Relaxed structures: Ge3Si2C

One point defect at a time was put into Ge3Si2C: Ge-on-C antisite; Si-on-Ge antisite (next to 1 C). The perfect cell has 54 atoms. Its lattice was held, and the atoms relaxed.

Ge3Si2C (P3m1), relaxed in r2SCAN:
{"group": "P3m1", "cell": {"a": 3.717, "c": 9.177}, "sites": [["C", "1a", 0, 0, 0.4962], ["Ge", "1a", 0, 0, 0.2796], ["Ge", "1b", "1/3", "2/3", 0.1742], ["Ge", "1c", "2/3", "1/3", 0.5613], ["Si", "1b", "1/3", "2/3", 0.9146], ["Si", "1c", "2/3", "1/3", 0.8241]]}

Ge3Si2C (P3m1), relaxed in r2SCAN+rVV10:
{"group": "P3m1", "cell": {"a": 3.707, "c": 9.16}, "sites": [["C", "1a", 0, 0, 0.4965], ["Ge", "1a", 0, 0, 0.2797], ["Ge", "1b", "1/3", "2/3", 0.1741], ["Ge", "1c", "2/3", "1/3", 0.5612], ["Si", "1b", "1/3", "2/3", 0.9147], ["Si", "1c", "2/3", "1/3", 0.8238]]}

A neutral Ge-on-C antisite in Ge3Si2C (P3m1), 54-atom cell, relaxed in r2SCAN:
{"group": "R3m", "cell": {"a": 11.152, "c": 27.531}, "sites": [["C", "3a", 0, 0, 0.165], ["C", "3a", 0, 0, 0.4989], ["C", "18c", 0.011, 0.3402, 0.1657], ["Ge", "3a", 0, 0, 0.0926], ["Ge", "3a", 0, 0, 0.4266], ["Ge", "3a", 0, 0, 0.7501], ["Ge", "3a", 0, 0, 0.8346], ["Ge", "9b", 0.1053, 0.5527, 0.3914], ["Ge", "9b", 0.1107, 0.2215, 0.3908], ["Ge", "9b", 0.111, 0.5555, 0.7241], ["Ge", "9b", 0.2075, 0.4149, 0.5222], ["Ge", "9b", 0.2198, 0.1099, 0.1873], ["Ge", "9b", 0.2211, 0.1106, 0.5207], ["Ge", "18c", 0.0026, 0.3352, 0.0935], ["Si", "9b", 0.1105, 0.5553, 0.3062], ["Si", "9b", 0.1106, 0.5553, 0.9712], ["Si", "9b", 0.1108, 0.2217, 0.9704], ["Si", "9b", 0.2199, 0.4399, 0.6082], ["Si", "9b", 0.2208, 0.1104, 0.6086], ["Si", "9b", 0.2219, 0.1109, 0.2747]]}

A neutral Ge-on-C antisite in Ge3Si2C (P3m1), 54-atom cell, relaxed in PBEsol:
{"group": "R3m", "cell": {"a": 11.114, "c": 27.566}, "sites": [["C", "3a", 0, 0, 0.1652], ["C", "3a", 0, 0, 0.4992], ["C", "18c", 0.0118, 0.3409, 0.1661], ["Ge", "3a", 0, 0, 0.0932], ["Ge", "3a", 0, 0, 0.4272], ["Ge", "3a", 0, 0, 0.7513], ["Ge", "3a", 0, 0, 0.836], ["Ge", "9b", 0.1049, 0.5524, 0.3916], ["Ge", "9b", 0.1107, 0.2214, 0.3903], ["Ge", "9b", 0.111, 0.5555, 0.7236], ["Ge", "9b", 0.2062, 0.4124, 0.5221], ["Ge", "9b", 0.2196, 0.1098, 0.1866], ["Ge", "9b", 0.2199, 0.11, 0.5206], ["Ge", "18c", 0.0032, 0.3357, 0.0942], ["Si", "9b", 0.1107, 0.5553, 0.3066], ["Si", "9b", 0.1107, 0.5553, 0.9707], ["Si", "9b", 0.1109, 0.2219, 0.9701], ["Si", "9b", 0.2197, 0.4394, 0.6079], ["Si", "9b", 0.2204, 0.1102, 0.6083], ["Si", "9b", 0.2218, 0.1109, 0.2739]]}

A neutral Ge-on-C antisite in Ge3Si2C (P3m1), 54-atom cell, relaxed in r2SCAN+rVV10:
{"group": "R3m", "cell": {"a": 11.121, "c": 27.48}, "sites": [["C", "3a", 0, 0, 0.165], ["C", "3a", 0, 0, 0.499], ["C", "18c", 0.0109, 0.3399, 0.1658], ["Ge", "3a", 0, 0, 0.0926], ["Ge", "3a", 0, 0, 0.4267], ["Ge", "3a", 0, 0, 0.7503], ["Ge", "3a", 0, 0, 0.8347], ["Ge", "9b", 0.1052, 0.5526, 0.3915], ["Ge", "9b", 0.1107, 0.2215, 0.3908], ["Ge", "9b", 0.111, 0.5555, 0.724], ["Ge", "9b", 0.2074, 0.4148, 0.5221], ["Ge", "9b", 0.2199, 0.11, 0.1872], ["Ge", "9b", 0.2211, 0.1106, 0.5207], ["Ge", "18c", 0.0026, 0.3352, 0.0935], ["Si", "9b", 0.1105, 0.5553, 0.3063], ["Si", "9b", 0.1106, 0.5553, 0.9712], ["Si", "9b", 0.1109, 0.2217, 0.9704], ["Si", "9b", 0.2199, 0.4399, 0.6081], ["Si", "9b", 0.2208, 0.1104, 0.6085], ["Si", "9b", 0.2218, 0.1109, 0.2745]]}

A neutral Si-on-Ge antisite (next to 1 C) in Ge3Si2C (P3m1), 54-atom cell, relaxed in r2SCAN:
{"group": "R3m", "cell": {"a": 11.152, "c": 27.531}, "sites": [["C", "3a", 0, 0, 0.1653], ["C", "3a", 0, 0, 0.4987], ["C", "3a", 0, 0, 0.8304], ["C", "18c", 0.0007, 0.3337, 0.1653], ["Ge", "3a", 0, 0, 0.0931], ["Ge", "3a", 0, 0, 0.4265], ["Ge", "9b", 0.1086, 0.2172, 0.7256], ["Ge", "9b", 0.1111, 0.2222, 0.0579], ["Ge", "9b", 0.1111, 0.2222, 0.3913], ["Ge", "9b", 0.2216, 0.4432, 0.5201], ["Ge", "9b", 0.2221, 0.1111, 0.1871], ["Ge", "9b", 0.2221, 0.1111, 0.5204], ["Ge", "18c", 0.0002, 0.333, 0.7597], ["Si", "3a", 0, 0, 0.7616], ["Si", "9b", 0.1109, 0.2217, 0.6387], ["Si", "9b", 0.111, 0.5555, 0.9715], ["Si", "9b", 0.1111, 0.2221, 0.9714], ["Si", "9b", 0.2219, 0.1109, 0.6081], ["Si", "9b", 0.222, 0.444, 0.608], ["Si", "9b", 0.2222, 0.1111, 0.2746]]}

A neutral Si-on-Ge antisite (next to 1 C) in Ge3Si2C (P3m1), 54-atom cell, relaxed in PBEsol:
{"group": "R3m", "cell": {"a": 11.114, "c": 27.566}, "sites": [["C", "3a", 0, 0, 0.1657], ["C", "3a", 0, 0, 0.4991], ["C", "3a", 0, 0, 0.831], ["C", "18c", 0.0007, 0.3337, 0.1657], ["Ge", "3a", 0, 0, 0.0937], ["Ge", "3a", 0, 0, 0.4271], ["Ge", "9b", 0.1083, 0.2167, 0.7254], ["Ge", "9b", 0.1111, 0.2222, 0.3911], ["Ge", "9b", 0.1111, 0.2222, 0.0576], ["Ge", "9b", 0.2216, 0.4431, 0.5198], ["Ge", "9b", 0.2221, 0.1111, 0.1868], ["Ge", "9b", 0.2221, 0.1111, 0.5201], ["Ge", "18c", 0.0003, 0.334, 0.427], ["Si", "3a", 0, 0, 0.7624], ["Si", "9b", 0.1108, 0.2217, 0.6387], ["Si", "9b", 0.1109, 0.5555, 0.9714], ["Si", "9b", 0.111, 0.2221, 0.9712], ["Si", "9b", 0.2218, 0.1109, 0.6077], ["Si", "9b", 0.2219, 0.4438, 0.6076], ["Si", "9b", 0.2221, 0.1111, 0.2742]]}

A neutral Si-on-Ge antisite (next to 1 C) in Ge3Si2C (P3m1), 54-atom cell, relaxed in r2SCAN+rVV10:
{"group": "R3m", "cell": {"a": 11.121, "c": 27.48}, "sites": [["C", "3a", 0, 0, 0.1654], ["C", "3a", 0, 0, 0.4988], ["C", "3a", 0, 0, 0.8306], ["C", "18c", 0.0007, 0.3337, 0.1654], ["Ge", "3a", 0, 0, 0.0931], ["Ge", "3a", 0, 0, 0.4265], ["Ge", "9b", 0.1086, 0.2172, 0.7256], ["Ge", "9b", 0.1111, 0.2222, 0.0579], ["Ge", "9b", 0.1111, 0.2222, 0.3913], ["Ge", "9b", 0.2216, 0.4432, 0.5201], ["Ge", "9b", 0.2221, 0.1111, 0.187], ["Ge", "9b", 0.2221, 0.1111, 0.5204], ["Ge", "18c", 0.0002, 0.3331, 0.7597], ["Si", "3a", 0, 0, 0.7617], ["Si", "9b", 0.1109, 0.2217, 0.6388], ["Si", "9b", 0.111, 0.5555, 0.9715], ["Si", "9b", 0.1111, 0.2221, 0.9714], ["Si", "9b", 0.2218, 0.1109, 0.608], ["Si", "9b", 0.222, 0.444, 0.6079], ["Si", "9b", 0.2221, 0.1111, 0.2745]]}
